Computed properties of Na2MgZrSe4 (P2/m)

The starting structure is a calculated one from the Alexandria database (agm004822910).

How was it computed?
Our DFT code relaxed the cell in r2SCAN, with our DFT code's soft PAW datasets, plane waves to 500 eV, Gaussian smearing of 0.02 eV. That geometry also served for the hybrid HSE06 (VASP). A copy was also relaxed with PBEsol (our DFT code) and the machine-learned potential MACE-MPA-0.

Computing times, on virtual CPUs of a shared AMD EPYC server
Method | k-points | One run
r2SCAN (our DFT code) | 4×7×4 | 48 s on 1 CPU
PBEsol (our DFT code) | 4×7×4 | 31 s on 1 CPU
rSCAN (GPAW) | 4×7×4 | not given
mTASK (VASP) | 4×7×4 | not given
HSE12 (VASP) | 2×4×2 | not given
HSE06 (VASP) | 2×4×2 | not given
MACE-MPA-0 | n/a | under 1 s on 1 CPU
One run is the wall time to compute the 8-atom cell from scratch, at fixed geometry with those k-points, plus any analysis of its bands, orbitals and charges, which differs between methods.

Where are the atoms?
data_Na2MgZrSe4
_symmetry_space_group_name_H-M 'P2/m'
_symmetry_Int_Tables_number 10
_cell_length_a 6.82
_cell_length_b 3.936
_cell_length_c 7.235
_cell_angle_alpha 90
_cell_angle_beta 108.24
_cell_angle_gamma 90
loop_
_atom_site_label
_atom_site_fract_x
_atom_site_fract_y
_atom_site_fract_z
Na1 0 0 0
Na2 0.5 0.5 0
Mg1 0 0.5 0.5
Se1 0.244 0 0.7168
Se2 0.2649 0.5 0.2772
Zr1 0.5 0 0.5

Na has 6 Se at 2.93 to 3.02 Å; Mg has 6 Se at 2.73 to 2.77 Å; Zr has 6 Se at 2.69 to 2.72 Å.

What is known of its stability?
At 0 K, r2SCAN finds no imaginary vibration at the zone centre.

What does the calculation predict?
Property | r2SCAN | HSE06 | PBEsol | MACE-MPA-0
Band gap (eV) | 1.03 | 1.51 | 0.63 | n/a
Formation energy (eV/atom) | −1.521 | n/a | −1.283 | −1.291
Volume per atom (Å³) | 23.06 | n/a | 22.63 | 23.64
Bulk modulus (GPa) | n/a | n/a | 44 | 41
Harmonic-mean electron mass (m_e) | 0.516 | n/a | n/a | n/a
Harmonic-mean hole mass (m_e) | 0.48 | n/a | 0.40 | n/a

In r2SCAN the gap is direct; the valence edge is mainly Se p; the conduction edge is mainly Zr d.